Relaxed structures: InAl5N6

In InAl5N6, one Al atom in 20 (site 3 of 5) was replaced by Mg or Si. All runs used one cell of 48 atoms, in which the atoms and the lattice relaxed.

Mg substituting for Al (site 3 of 5) in InAl5N6 (P3m1), 1 in 20, relaxed in PBEsol (Quantum ESPRESSO):
{"group": "P3m1", "cell": {"a": 6.36, "c": 15.537}, "sites": [["Al", "1a", 0, 0, 0.1747], ["Al", "1b", "1/3", "2/3", 0.0139], ["Al", "1b", "1/3", "2/3", 0.3336], ["Al", "1b", "1/3", "2/3", 0.6522], ["Al", "3d", 0.0006, 0.5003, 0.1733], ["Al", "3d", 0.3323, 0.1661, 0.6533], ["Al", "3d", 0.3324, 0.1662, 0.0137], ["Al", "3d", 0.3363, 0.1682, 0.3337], ["Al", "3d", 0.501, 0.002, 0.4934], ["In", "1a", 0, 0, 0.8344], ["In", "3d", 0.0009, 0.5004, 0.8372], ["Mg", "1a", 0, 0, 0.4935], ["N", "1a", 0, 0, 0.2965], ["N", "1a", 0, 0, 0.6253], ["N", "1a", 0, 0, 0.975], ["N", "1b", "1/3", "2/3", 0.1348], ["N", "1b", "1/3", "2/3", 0.4565], ["N", "1b", "1/3", "2/3", 0.7753], ["N", "3d", 0.0001, 0.5, 0.6172], ["N", "3d", 0.0001, 0.5001, 0.9765], ["N", "3d", 0.0014, 0.5007, 0.2944], ["N", "3d", 0.3327, 0.1664, 0.1352], ["N", "3d", 0.3368, 0.1684, 0.7764], ["N", "3d", 0.3526, 0.1763, 0.4538]]}

Si substituting for Al (site 3 of 5) in InAl5N6 (P3m1), 1 in 20, relaxed in PBEsol (Quantum ESPRESSO):
{"group": "P3m1", "cell": {"a": 6.334, "c": 15.498}, "sites": [["Al", "1a", 0, 0, 0.1719], ["Al", "1b", "1/3", "2/3", 0.0146], ["Al", "1b", "1/3", "2/3", 0.3322], ["Al", "1b", "1/3", "2/3", 0.6552], ["Al", "3d", 0.0044, 0.5022, 0.4935], ["Al", "3d", 0.3304, 0.1652, 0.3313], ["Al", "3d", 0.334, 0.167, 0.0144], ["Al", "3d", 0.3365, 0.1682, 0.6535], ["Al", "3d", 0.5002, 0.0004, 0.1735], ["In", "1a", 0, 0, 0.8373], ["In", "3d", 0.5008, 0.0017, 0.8361], ["N", "1a", 0, 0, 0.2952], ["N", "1a", 0, 0, 0.6073], ["N", "1a", 0, 0, 0.9804], ["N", "1b", "1/3", "2/3", 0.1392], ["N", "1b", "1/3", "2/3", 0.4547], ["N", "1b", "1/3", "2/3", 0.7745], ["N", "3d", 0.0003, 0.5002, 0.9797], ["N", "3d", 0.0003, 0.5002, 0.6139], ["N", "3d", 0.3147, 0.1574, 0.4565], ["N", "3d", 0.3307, 0.1653, 0.7723], ["N", "3d", 0.3341, 0.167, 0.1385], ["N", "3d", 0.5006, 0.0012, 0.2981], ["Si", "1a", 0, 0, 0.4935]]}
